Relaxed structures: Ti3NiSi4

In Ti3NiSi4, every Ti atom was replaced by Zr, Nb or Hf. Each began in the structure of Ti3NiSi4, and the atoms and the lattice relaxed within its symmetry.

Hf3NiSi4 (Pm), held on the lattice of Ti3NiSi4, relaxed in PBEsol (VASP):
{"group": "Pm", "cell": {"a": 4.941, "b": 3.873, "c": 5.899, "beta": 103.12}, "sites": [["Hf", "1a", 0.6024, 0, 0.6852], ["Hf", "1b", 0.1693, 0.5, 0.824], ["Hf", "1b", 0.2545, 0.5, 0.3191], ["Ni", "1a", 0.9635, 0, 0.0946], ["Si", "1a", 0.0592, 0, 0.519], ["Si", "1a", 0.4573, 0, 0.1032], ["Si", "1b", 0.7216, 0.5, 0.0154], ["Si", "1b", 0.7721, 0.5, 0.4395]]}
